Orthorhombic TlNaBi2Ti4O12 from first principles

TlNaBi2Ti4O12 was derived from KNaBi2Ti4O12 (Amm2) by replacing K by Tl.

Method
We optimised the atoms and lattice with plane-wave HSE06 in VASP, keeping the symmetry. We then ran local-orbital LDA+U (SIESTA; U = 2.5 eV on Ti 3d) on the result. For comparison we relaxed it with r2SCAN (VASP) and the machine-learned potential SevenNet-0.

Computing times, on virtual CPUs of a shared Intel Xeon server
Method | k-points | One run
HSE06 (VASP) | 2×2×2 | not given
r2SCAN (VASP) | 3×4×4 | not given
LDA+U (SIESTA) | 3×4×4 | 2.1 min on 4 CPUs
mBEEF (VASP) | 3×4×4 | not given
LAK (VASP) | 3×4×4 | not given
DD-RSH-CAM (VASP) | 2×2×2 | not given
SevenNet-0 | n/a | under 1 s on 1 CPU
One run is the wall time to compute the 20-atom cell from scratch, at fixed geometry with those k-points, plus any analysis of its bands, orbitals and charges, which differs between methods. One run of DD-RSH-CAM (VASP) leaves out the run for its permittivity. Semilocal runs correct the energies, forces and stresses of HSE06 (VASP) for a coarse k-mesh, and a single run's time leaves them out.

Spin-orbit coupling is left out of the properties listed below, though the crystal holds Bi and Tl. The HSE06 k-mesh is coarse, which can put its gap about 0.1 eV off.

Properties
Method | Band gap (eV) | Formation energy (eV/atom) | Volume per atom (Å³)
HSE06 | 3.17 | −2.433 | 13.53
r2SCAN | 2.16 | −2.563 | 13.28
LDA+U | 2.05 | n/a | n/a
SevenNet-0 | n/a | −2.377 | 14.02

In HSE06 the valence edge is mainly Tl s and O p; the conduction edge is mainly Ti d and Bi p.

Stability
At 0 K, SevenNet-0 finds a vibration that is very soft or unstable.

Structure
Orthorhombic, Amm2 (No. 38), with a = 7.563 Å, b = 7.534 Å, c = 9.498 Å
O 4c (0.245, 0, 0.713), 4c (0.260, 0, 0.200), 4d (0, 0.257, 0.214), 4e (1/2, 0.243, 0.201), 8f (0.268, 0.234, 0.446)
Na 2b (1/2, 0, 0.542)
Tl 2a (0, 0, 0.006)
Ti 8f (0.256, 0.247, 0.267)
Bi 2a (0, 0, 0.580), 2b (1/2, 0, 0.064)

Na has 8 O at 2.45 to 2.65 Å; Ti has 5 O at 1.71 to 2.00 Å; Tl has 8 O at 2.70 to 2.91 Å.